Relaxed structures: YSc2N3

In YSc2N3, every Y atom was replaced by Al, In or Lu. Each began in the structure of YSc2N3, and the atoms and the lattice relaxed within its symmetry.

InSc2N3 (P-3m1), held on the lattice of YSc2N3, relaxed in PBEsol (VASP):
{"group": "P-3m1", "cell": {"a": 3.256, "c": 7.975}, "sites": [["In", "1a", 0, 0, 0], ["N", "1b", 0, 0, 0.5], ["N", "2d", "1/3", "2/3", 0.1762], ["Sc", "2d", "1/3", "2/3", 0.6654]]}
